Trigonal KCu3Te2 from first principles

This crystal was modelled from NaCu3Te2 (R-3m) by replacing Na by K.

r2SCAN: meta-GGA DFT (VASP), gave the structure
PBEsol: plane-wave DFT (VASP), relaxed for itself
SevenNet-l3i5: machine-learned potential, relaxed for itself

Computing times, on virtual CPUs of a shared server
Method | k-points | One run
r2SCAN (VASP) | 10×10×10 | 4.6 min on 8 CPUs
PBEsol (VASP) | 10×10×10 | 4.2 min on 1 CPU
SevenNet-l3i5 | n/a | under 1 s on 1 CPU
One run is the wall time to compute the 6-atom cell from scratch, at fixed geometry with those k-points, plus any analysis of its bands, orbitals and charges, which differs between methods.

A machine-learned potential finds that this structure, once disturbed, distorts and gains at least 36 meV per atom. Spin-orbit coupling is left out of the properties listed below, though the crystal holds Te.

The crystal is trigonal (R-3m). Its primitive cell in extended XYZ format, in Å:
6
Lattice="-2.1392 3.7051 0 2.1392 3.7051 0 -2.1392 -1.235 -8.6923" pbc="T T T"
K -2.139 1.235 -4.346
Cu 0 0 0
Cu -2.139 1.235 -7.893
Cu 0 4.94 -0.799
Te -2.139 3.705 -6.828
Te 0 2.47 -1.864

Property | Method and value
Band gap (eV) | r2SCAN gives 0.56, PBEsol gives 0.09
Formation energy (eV/atom) | r2SCAN gives −0.337, PBEsol gives −0.256, SevenNet-l3i5 gives −0.277
Volume per atom (Å³) | r2SCAN gives 22.96, PBEsol gives 22.30, SevenNet-l3i5 gives 23.60
Harmonic-mean electron mass (m_e) | r2SCAN gives 0.135
Harmonic-mean hole mass (m_e) | r2SCAN gives 0.31

In r2SCAN the gap is direct; the valence edge is mainly Te p and Cu d; the conduction edge is mainly Te s and Cu s.

At 0 K, SevenNet-l3i5 finds a vibration that is very soft or unstable.